Relaxed structures: In3AlNP3

One point defect at a time was put into In3AlNP3: In vacancy (next to 2 N and 2 P); In vacancy (next to 1 N). The perfect cell has 32 atoms. Its lattice was held, and the atoms relaxed.

In3AlNP3 (Amm2), relaxed in PBE:
{"group": "Amm2", "cell": {"a": 3.959, "b": 7.969, "c": 11.246}, "sites": [["Al", "2a", 0, 0, 0.4987], ["In", "2a", 0, 0, 0.0203], ["In", "4e", 0.5, 0.2285, 0.2393], ["N", "2b", 0.5, 0, 0.1255], ["P", "2b", 0.5, 0, 0.6149], ["P", "4d", 0, 0.2414, 0.381]]}

A neutral In vacancy (next to 2 N and 2 P) in In3AlNP3 (Amm2), 32-atom cell, spin-polarized, relaxed in PBE:
{"group": "Imm2", "cell": {"a": 7.969, "b": 15.837, "c": 11.246}, "sites": [["Al", "2a", 0, 0, 0.5092], ["Al", "2b", 0, 0.5, 0.506], ["Al", "4d", 0, 0.2513, 0.5054], ["In", "2a", 0, 0, 0.9839], ["In", "4d", 0, 0.2398, 0.9782], ["In", "8e", 0.2287, 0.1195, 0.7603], ["In", "8e", 0.2315, 0.372, 0.7636], ["N", "4d", 0, 0.1188, 0.8747], ["N", "4d", 0, 0.3419, 0.8505], ["P", "4c", 0.241, 0.5, 0.6253], ["P", "4c", 0.2423, 0.5, 0.1132], ["P", "4d", 0, 0.1253, 0.3896], ["P", "4d", 0, 0.3756, 0.3876], ["P", "8e", 0.2453, 0.2473, 0.6192]]}

A neutral In vacancy (next to 1 N) in In3AlNP3 (Amm2), 32-atom cell, spin-polarized, relaxed in PBE (doubtful: the result may have an error that comes from the set-up or the analysis):
31
Lattice="0 -7.9691 0 7.9185 3.9845 5.6231 -7.9185 3.9845 5.6231" pbc="T T T"
P 0.009 -5.873 1.276
P 0.754 -2.017 1.374
In -1.967 -5.771 2.878
In 1.98 -5.807 2.884
In -1.802 -2.147 3.09
N -1.949 -4.015 4.248
N 5.908 -4.015 4.248
P 1.98 0.051 4.305
P -2.008 0.1 4.377
P 5.968 0.1 4.377
N 1.98 -4.346 4.457
In 0.03 -4.064 5.441
In 3.929 -4.064 5.441
In -4.045 -4.004 5.371
Al 0.018 0.027 5.615
Al 3.941 0.027 5.615
Al -7.78 0.074 5.619
Al -4.098 0.074 5.619
P -3.968 -1.888 6.899
P -0.016 -1.928 6.904
P 3.975 -1.928 6.904
P -0.189 1.883 7.033
P 4.148 1.883 7.033
P -4.713 1.968 6.997
In 1.98 1.8 8.446
In -1.992 -1.787 8.501
In 1.98 -1.801 8.463
In -2.157 1.838 8.713
N 1.98 0.023 9.725
P 1.98 3.962 9.788
In 0.086 -0.02 10.994
